Mo2Pb3Sb (Fmm2)

This crystal was derived from MoSn2 (I4/mcm) by replacing 25% of the Sn by Pb in an ordered pattern, then replacing Pb by Sb, then replacing Sn by Pb.

Structure relaxed by r2SCAN in our DFT code. Relaxed separately: the hybrid HSE06 (our DFT code), PBEsol (our DFT code) and the machine-learned potential PET-OMat-S.

Computing times, on virtual CPUs of a shared AMD EPYC server
Method | k-points | One run
r2SCAN (our DFT code) | 8×8×8 | 1.7 min on 1 CPU
PBEsol (our DFT code) | 8×8×8 | 74 s on 1 CPU
rSCAN (VASP) | 8×8×8 | not given
HSE06 (our DFT code) | 7×7×7 | 70 s on 6 CPUs
HISS (our DFT code) | 7×7×7 | 69 s on 6 CPUs
PET-OMat-S | n/a | under 1 s on 1 CPU
One run is the wall time to compute the 6-atom cell from scratch, at fixed geometry with those k-points, plus any analysis of its bands, orbitals and charges, which differs between methods.

HSE06 tends to make a metal's bands too wide and its moments too large, so a GGA is often nearer to measurement. The density of states is a broadened average over interpolated bands, and can be 20% or more from the value at the Fermi level itself.

The crystal is orthorhombic (Fmm2). Its primitive cell in POSCAR format:
Mo2Pb3Sb
1.0
-3.4079 3.4079 2.7861
3.4079 -3.4079 2.7861
3.514 3.514 -2.7861
Mo Sb Pb
2 1 3
Direct
0.7488 0.7488 0.9977
0.2488 0.2488 0.9977
0.1589 0.6589 0.8178
0.8445 0.3445 0.189
0.6565 0.8424 0.4989
0.3424 0.1565 0.4989

Formation energy (eV/atom): r2SCAN gives 0.284, HSE06 gives 0.288, PBEsol gives 0.269, PET-OMat-S gives 0.327
Volume per atom (Å³): r2SCAN gives 22.24, HSE06 gives 21.75, PBEsol gives 21.68, PET-OMat-S gives 22.69
Bulk modulus (GPa): HSE06 gives 118, PBEsol gives 114, PET-OMat-S gives 92
Density of states at E_F (states/eV per atom): r2SCAN gives 0.55, HSE06 gives 0.37, PBEsol gives 0.63
Shear modulus (GPa): HSE06 gives 73, PET-OMat-S gives 49
Debye temperature from elasticity (K): HSE06 gives 294, PET-OMat-S gives 242
Highest phonon at Γ (cm⁻¹): r2SCAN gives 194, HSE06 gives 208, PET-OMat-S gives 179

It has no band gap in r2SCAN, and the states at the Fermi level are mainly Mo d. It has none in HSE06 or HISS either.

At 0 K, r2SCAN finds no imaginary vibration at the zone centre. In r2SCAN it is unstable against its elements.